Triclinic SrCaN2H from first principles

SrCaN2H was modelled from Ba2N2H (C2/c) by replacing Ba by Sr, then replacing 50% of the Sr by Ca in an ordered pattern.

The DFT code relaxed the cell in r2SCAN, with the DFT code's soft PAW datasets, plane waves to 500 eV, Gaussian smearing of 0.1 eV. A copy was also relaxed with the hybrid HSE06, PBEsol and the machine-learned potential PET-OMat-S.

Computing times, on virtual CPUs of a shared AMD EPYC server
Method | k-points | One run
r2SCAN | 9×9×6 | 2.9 min on 1 CPU
PBEsol | 9×9×6 | 1.7 min on 1 CPU
r2SCAN+SOC | 9×9×6 | 2.9 min on 12 CPUs
HSE06 | 9×9×6 | 76 s on 8 CPUs
PET-OMat-S | n/a | under 1 s on 1 CPU
One run is the wall time to compute the 10-atom cell from scratch, at fixed geometry with those k-points, plus any analysis of its bands, orbitals and charges, which differs between methods.

HSE06 tends to make a metal's bands too wide and its moments too large, so a GGA is often nearer to measurement. The density of states is a broadened average over interpolated bands, and can be 20% or more from the value at the Fermi level itself.

Triclinic, P-1 (No. 2), with a = 4.143 Å, b = 6.367 Å, c = 6.579 Å, α = 105.3°, β = 103.4°, γ = 91.6°
H 2i (0.106, 0.235, 0.992)
N 2i (0.140, 0.484, 0.560), 2i (0.600, 0.021, 0.441)
Ca 2i (0.992, 0.123, 0.291)
Sr 2i (0.344, 0.621, 0.260)

At 0 K, r2SCAN finds no imaginary vibration at the zone centre. Its r2SCAN energy of mixing from Sr2N2H and Ca2N2H in the C2/c structure is +10 meV/atom.

Property | Method and value
Formation energy (eV/atom) | r2SCAN gives −0.675, HSE06 gives −0.487, PBEsol gives −0.665, PET-OMat-S gives −0.597
Volume per atom (Å³) | r2SCAN gives 16.21, HSE06 gives 16.20, PBEsol gives 15.73, PET-OMat-S gives 16.55
Bulk modulus (GPa) | PBEsol gives 44, PET-OMat-S gives 46
Density of states within 0.4 eV of E_F (states/eV per atom) | r2SCAN gives 0.35, HSE06 gives 0.18, PBEsol gives 0.37
Shear modulus (GPa) | PBEsol gives 23, PET-OMat-S gives 24
Debye temperature from elasticity (K) | PBEsol gives 347, PET-OMat-S gives 359

It has no band gap in r2SCAN, and the states at the Fermi level are mainly N p. It has none in HSE06 either.